Relaxed structures: Sr2GdNbO6

The amount of Y in Sr2GdNbO6 was varied, by putting it in place of one Sr atom in cells of 40 and 20 atoms. In each cell the atoms and the lattice relaxed.

Sr2GdNbO6 (P21/c), spin-polarized, relaxed in r2SCAN:
{"group": "P2_1/c", "cell": {"a": 5.83, "b": 5.935, "c": 10.115, "beta": 124.94}, "sites": [["Gd", "2a", 0, 0, 0], ["Nb", "2d", 0.5, 0, 0.5], ["O", "4e", 0.1809, 0.5284, 0.7678], ["O", "4e", 0.2697, 0.1928, 0.5438], ["O", "4e", 0.3593, 0.7256, 0.5489], ["Sr", "4e", 0.2593, 0.5407, 0.2494]]}

Y substituting for Sr in Sr2GdNbO6 (P21/c), 12.5% Y, spin-polarized, relaxed in PBEsol:
40
Lattice="5.7479 5.8994 -0.0006 -5.7566 5.908 -0.0157 -5.7111 -0.0071 8.2034" pbc="T T T"
Gd 0.007 0.018 0.01
Nb -2.827 2.948 0.002
Nb 2.859 2.952 0.018
O -3.951 4.567 0.427
O 1.154 1.91 0.488
O 1.685 4.53 0.53
O 1.352 7.71 0.482
O -2.063 2.789 1.917
O -2.356 8.668 1.914
Y 0.158 3.314 2.026
Sr -2.927 6.162 2.045
O -0.536 5.561 2.147
Sr 2.839 6.152 2.056
Sr 0.049 9.145 2.05
O -6.255 5.7 2.171
O -4.788 7.672 3.55
O 1.533 4.65 3.595
O 1.112 7.484 3.624
O -4.128 4.805 3.758
Gd -2.845 2.944 4.074
Nb -5.762 5.93 4.08
Nb 0.013 5.883 4.082
Gd -2.874 8.835 4.092
O -1.596 7.002 4.397
O -1.073 4.243 4.52
O -6.835 4.287 4.504
O -7.38 7.013 4.475
O 0.557 6.034 5.989
O -5.183 6.174 5.991
Sr -5.796 2.682 6.142
Sr -2.776 5.618 6.104
Sr -5.793 8.642 6.135
Sr -8.512 5.616 6.159
O -3.377 3.105 6.299
O -3.345 9.012 6.299
O -1.749 7.198 7.736
O -6.948 4.093 7.815
O -7.568 7.199 7.825
O -7.053 10.016 7.846
Gd -5.702 5.941 8.185

Y substituting for Sr in Sr2GdNbO6 (P21/c), 12.5% Y, spin-polarized, relaxed in r2SCAN:
40
Lattice="5.7896 5.9288 -0.0023 -5.797 5.936 -0.0127 -5.7553 -0.0069 8.2586" pbc="T T T"
Gd 0.008 0.017 0.011
Nb -2.846 2.962 0
Nb 2.881 2.968 0.018
O -3.976 4.584 0.423
O 1.164 1.921 0.487
O 1.7 4.549 0.52
O 1.364 7.752 0.475
O -2.085 2.807 1.932
O -2.381 8.718 1.925
Y 0.15 3.327 2.036
Sr -2.942 6.186 2.057
Sr 2.863 6.178 2.065
Sr 0.045 9.182 2.063
O -0.525 5.595 2.163
O -6.292 5.731 2.193
O 1.541 4.678 3.632
O -4.828 7.709 3.582
O 1.116 7.518 3.66
O -4.164 4.833 3.792
Gd -2.868 2.958 4.102
Nb 0.012 5.912 4.11
Nb -5.806 5.958 4.107
Gd -2.894 8.878 4.118
O -1.603 7.035 4.419
O -6.882 4.312 4.53
O -1.083 4.27 4.539
O -7.431 7.042 4.499
O 0.547 6.056 6.026
O -5.233 6.2 6.028
Sr -2.803 5.653 6.149
Sr -5.834 2.7 6.184
Sr -8.58 5.65 6.201
Sr -5.828 8.693 6.174
O -3.393 3.112 6.345
O -3.356 9.048 6.343
O -1.767 7.235 7.801
O -7.001 4.107 7.881
O -7.629 7.237 7.89
O -7.107 10.058 7.909
Gd -5.746 5.972 8.237

Y substituting for Sr in Sr2GdNbO6 (P21/c), 25% Y, spin-polarized, relaxed in PBEsol:
20
Lattice="5.7139 -0.0104 0.0234 -0.0107 5.906 -0.0151 0.0636 -0.0212 8.1845" pbc="T T T"
Gd 0.012 0.065 0.004
Nb 2.883 2.952 0.037
O 1.695 4.531 0.548
O 1.205 1.912 0.599
O 3.675 2.765 1.936
Sr 2.824 0.273 2.061
Y 0.14 3.351 2.062
O 5.177 5.551 2.153
O 0.979 1.733 3.528
O 1.554 4.675 3.594
Nb 5.72 -0.007 4.092
Gd 2.886 2.916 4.08
O 4.077 1.046 4.433
O 4.677 4.212 4.493
O 0.6 0.204 5.961
Sr 5.685 2.691 6.133
Sr 2.995 5.565 6.129
O 2.393 3.085 6.304
O 3.931 1.25 7.779
O 4.51 4.092 7.833

Y substituting for Sr in Sr2GdNbO6 (P21/c), 25% Y, spin-polarized, relaxed in r2SCAN:
20
Lattice="5.7617 -0.0066 0.0078 -0.0069 5.9188 0.0112 0.0416 0.0154 8.2499" pbc="T T T"
Nb 2.911 2.962 0.048
O 1.177 1.931 0.578
O 1.72 4.557 0.557
Sr 2.847 0.3 2.047
O 3.697 2.782 1.99
Y 0.105 3.353 2.023
O 5.231 5.584 2.192
O 0.964 1.74 3.555
O 1.544 4.728 3.663
Nb 5.749 0.014 4.107
Gd 2.893 2.947 4.124
O 4.108 1.052 4.446
O 4.694 4.272 4.552
O 0.577 0.227 5.989
Sr 5.738 2.749 6.206
Sr 2.997 5.6 6.217
O 2.417 3.109 6.333
O 3.947 1.273 7.842
O 4.602 4.095 7.964
Gd 0.052 0.084 8.246
